Relaxed structures: Sc3NiZn2

In Sc3NiZn2, every Zn atom was replaced by Cu or Au. Each began in the structure of Sc3NiZn2, and the atoms and the lattice relaxed within its symmetry.

Sc3NiZn2 (P4/mmm), relaxed in optB88-vdW (VASP):
{"group": "P4/mmm", "cell": {"a": 3.257, "c": 9.905}, "sites": [["Ni", "1d", 0.5, 0.5, 0.5], ["Sc", "1a", 0, 0, 0], ["Sc", "2g", 0, 0, 0.3469], ["Zn", "2h", 0.5, 0.5, 0.1712]]}

Sc3NiCu2 (P4/mmm), relaxed in optB88-vdW (VASP):
{"group": "P4/mmm", "cell": {"a": 3.198, "c": 9.71}, "sites": [["Cu", "2h", 0.5, 0.5, 0.1699], ["Ni", "1d", 0.5, 0.5, 0.5], ["Sc", "1a", 0, 0, 0], ["Sc", "2g", 0, 0, 0.3405]]}

Sc3NiAu2 (P4/mmm), relaxed in optB88-vdW (VASP):
{"group": "P4/mmm", "cell": {"a": 3.305, "c": 10.031}, "sites": [["Au", "2h", 0.5, 0.5, 0.1746], ["Ni", "1d", 0.5, 0.5, 0.5], ["Sc", "1a", 0, 0, 0], ["Sc", "2g", 0, 0, 0.3496]]}

Sc3NiCu2 (P4/mmm), held on the lattice of Sc3NiZn2, relaxed in r2SCAN (our DFT code):
{"group": "P4/mmm", "cell": {"a": 3.251, "c": 9.913}, "sites": [["Cu", "2h", 0.5, 0.5, 0.1713], ["Ni", "1d", 0.5, 0.5, 0.5], ["Sc", "1a", 0, 0, 0], ["Sc", "2g", 0, 0, 0.3405]]}

Sc3NiCu2 (P4/mmm), held on the lattice of Sc3NiZn2, relaxed in PBEsol (our DFT code):
{"group": "P4/mmm", "cell": {"a": 3.225, "c": 9.817}, "sites": [["Cu", "2h", 0.5, 0.5, 0.1703], ["Ni", "1d", 0.5, 0.5, 0.5], ["Sc", "1a", 0, 0, 0], ["Sc", "2g", 0, 0, 0.3407]]}

Sc3NiCu2 (P4/mmm), held on the lattice of Sc3NiZn2, relaxed in optB88-vdW (VASP):
{"group": "P4/mmm", "cell": {"a": 3.257, "c": 9.905}, "sites": [["Cu", "2h", 0.5, 0.5, 0.1697], ["Ni", "1d", 0.5, 0.5, 0.5], ["Sc", "1a", 0, 0, 0], ["Sc", "2g", 0, 0, 0.3412]]}
